Crystal record: SbAlB2P4 (Pm)

SbAlB2P4 was modelled from GaAlB2P4 (Pm; itself made from BP by substitution) by replacing Ga by Sb.

Method
r2SCAN: meta-GGA DFT (our DFT code), gave the structure
PBEsol: plane-wave DFT (our DFT code), relaxed for itself
PET-OMat-S: machine-learned potential, relaxed for itself

Computing times, on virtual CPUs of a shared AMD EPYC server
Method | k-points | One run
r2SCAN (our DFT code) | 6×10×6 | 70 s on 1 CPU
PBEsol (our DFT code) | 6×10×6 | 44 s on 1 CPU
r2SCAN+SOC (our DFT code) | 6×10×6 | 96 s on 2 CPUs
HSE06 (VASP) | 6×10×6 | not given
HSE12s (VASP) | 4×6×3 | not given
PET-OMat-S | n/a | 1.1 s on 1 CPU
One run is the wall time to compute the 8-atom cell from scratch, at fixed geometry with those k-points, plus any analysis of its bands, orbitals and charges, which differs between methods. HSE06 (VASP) takes its exact exchange from every second k-point along each axis.

A machine-learned potential finds that this structure, once disturbed, distorts and gains at least 5 meV per atom. The formation energy's elemental references include orthorhombic P. The density of states is a broadened average over interpolated bands, and can be 20% or more from the value at the Fermi level itself.

Structure
The crystal is monoclinic, Pm (No. 6), with a = 5.950 Å, b = 3.477 Å, c = 6.969 Å, β = 112.0°. Its sites are B 1a (0.493, 0, 0.517), 1b (0.978, 1/2, 0.491); Al 1b (0.513, 1/2, 0.010); P 1a (0.117, 0, 0.431), 1b (0.608, 1/2, 0.399), 1a (0.619, 0, 0.838), 1b (0.111, 1/2, 0.788); Sb 1a (0.061, 0, 0.026).

Properties
Formation energy (eV/atom): r2SCAN gives 0.071, PBEsol gives 0.076, PET-OMat-S gives 0.083
Volume per atom (Å³): r2SCAN gives 16.71, PBEsol gives 16.31, PET-OMat-S gives 16.93
Density of states at E_F (states/eV per atom): r2SCAN gives 0.14, PBEsol gives 0.18
Highest phonon at Γ (cm⁻¹): r2SCAN gives 683, PBEsol gives 681, PET-OMat-S gives 639

It has no band gap in r2SCAN. It has none in HSE06 either. GAM in the program VASP disagrees on the formation energy, giving 0.380 eV/atom.

Stability
At 0 K, r2SCAN finds no imaginary vibration at the zone centre, though PBEsol finds a vibration that is very soft or unstable. In r2SCAN it is unstable against its elements.